Relaxed structures: Ag6AsPO8

In Ag6AsPO8, every Ag atom was replaced by Li, Cu or Au. Each began in the structure of Ag6AsPO8, and the atoms and the lattice relaxed within its symmetry.

Ag6AsPO8 (P23), relaxed in r2SCAN (VASP):
{"group": "P23", "cell": {"a": 6.083}, "sites": [["Ag", "6g", 0, 0.5, 0.2448], ["As", "1b", 0.5, 0.5, 0.5], ["O", "4e", 0.1473, 0.1473, 0.8527], ["O", "4e", 0.3379, 0.3379, 0.3379], ["P", "1a", 0, 0, 0]]}

Ag6AsPO8 (P23), relaxed in vdW-DF (SIESTA):
{"group": "P23", "cell": {"a": 6.26}, "sites": [["Ag", "6g", 0, 0.5, 0.2432], ["As", "1b", 0.5, 0.5, 0.5], ["O", "4e", 0.1469, 0.1469, 0.8531], ["O", "4e", 0.3366, 0.3366, 0.3366], ["P", "1a", 0, 0, 0]]}

Li6AsPO8 (P23), relaxed in vdW-DF (SIESTA):
{"group": "P23", "cell": {"a": 5.554}, "sites": [["As", "1b", 0.5, 0.5, 0.5], ["Li", "6g", 0, 0.5, 0.2418], ["O", "4e", 0.1652, 0.1652, 0.8348], ["O", "4e", 0.3178, 0.3178, 0.3178], ["P", "1a", 0, 0, 0]]}

Cu6AsPO8 (P23), unstable to distortion according to a learned potential, relaxed in vdW-DF (SIESTA):
{"group": "P23", "cell": {"a": 5.798}, "sites": [["As", "1b", 0.5, 0.5, 0.5], ["Cu", "6g", 0, 0.5, 0.2429], ["O", "4e", 0.1586, 0.1586, 0.8414], ["O", "4e", 0.3202, 0.3202, 0.3202], ["P", "1a", 0, 0, 0]]}

Au6AsPO8 (P23), unstable to distortion according to a learned potential, relaxed in vdW-DF (SIESTA):
{"group": "P23", "cell": {"a": 6.319}, "sites": [["As", "1b", 0.5, 0.5, 0.5], ["Au", "6g", 0, 0.5, 0.2539], ["O", "4e", 0.1458, 0.1458, 0.8542], ["O", "4e", 0.3351, 0.3351, 0.3351], ["P", "1a", 0, 0, 0]]}

Au6AsPO8 (P23), held on the lattice of Ag6AsPO8, relaxed in r2SCAN (VASP):
{"group": "P23", "cell": {"a": 6.082}, "sites": [["As", "1b", 0.5, 0.5, 0.5], ["Au", "6g", 0, 0.5, 0.2569], ["O", "4e", 0.1472, 0.1472, 0.8528], ["O", "4e", 0.3362, 0.3362, 0.3362], ["P", "1a", 0, 0, 0]]}

Au6AsPO8 (P23), held on the lattice of Ag6AsPO8, relaxed in PBEsol (VASP):
{"group": "P23", "cell": {"a": 6.035}, "sites": [["As", "1b", 0.5, 0.5, 0.5], ["Au", "6g", 0, 0.5, 0.2623], ["O", "4e", 0.1496, 0.1496, 0.8504], ["O", "4e", 0.3311, 0.3311, 0.3311], ["P", "1a", 0, 0, 0]]}

Au6AsPO8 (P23), held on the lattice of Ag6AsPO8, relaxed in vdW-DF (SIESTA):
{"group": "P23", "cell": {"a": 6.26}, "sites": [["As", "1b", 0.5, 0.5, 0.5], ["Au", "6g", 0, 0.5, 0.2533], ["O", "4e", 0.1468, 0.1468, 0.8532], ["O", "4e", 0.3339, 0.3339, 0.3339], ["P", "1a", 0, 0, 0]]}
